Crystal record: Sc4N (Cmce)

Sc4N was modelled from Sc4O (Cmce) by replacing O by N.

How was it computed?
VASP relaxed the cell in r2SCAN, with PBE PAW potentials (N, Sc_sv), a 520 eV cutoff, Gaussian smearing of 0.1 eV. A copy was also relaxed with PBEsol (VASP), the machine-learned potential SevenNet-0 and TM (VASP).

Computing times, on virtual CPUs of a shared Intel Xeon server
Method | k-points | One run
r2SCAN (VASP) | 6×6×6 | 4.5 min on 4 CPUs
PBEsol (VASP) | 6×6×6 | 3.1 min on 2 CPUs
TM (VASP) | 6×6×6 | 74 s on 16 CPUs
SevenNet-0 | n/a | under 1 s on 1 CPU
One run is the wall time to compute the 10-atom cell from scratch, at fixed geometry with those k-points, plus any analysis of its bands, orbitals and charges, which differs between methods.

TM is Tao and Mo's meta-GGA, which comes from an expansion of the density matrix. The density of states is a broadened average over interpolated bands, and can be 20% or more from the value at the Fermi level itself.

Where are the atoms?
The crystal is orthorhombic (Cmce). Its primitive cell in extended XYZ format, in Å:
10
Lattice="0 -5.7681 -3.2176 0 5.7681 -3.2176 5.3523 0 0" pbc="T T T"
N 0 0 0
N 2.676 0 -3.218
Sc 1.338 0.828 -1.609
Sc 4.014 -0.828 -4.826
Sc 4.014 -0.828 -1.609
Sc 1.338 0.828 -4.826
Sc 4.238 -3.849 -3.218
Sc 1.114 3.849 -3.218
Sc 1.562 -1.919 -3.218
Sc 3.79 1.919 -3.218

What is known of its stability?
At 0 K, SevenNet-0 finds it unstable, with imaginary vibration at the zone centre (down to 55i cm⁻¹).

What does the calculation predict?
Property | r2SCAN | PBEsol | SevenNet-0 | TM
Formation energy (eV/atom) | −0.762 | −0.735 | −0.842 | −0.695
Volume per atom (Å³) | 19.87 | 19.03 | 19.44 | 19.52
Density of states at E_F (states/eV per atom) | 1.72 | 1.81 | n/a | 1.75

It has no band gap in r2SCAN, and the states at the Fermi level are mainly Sc d.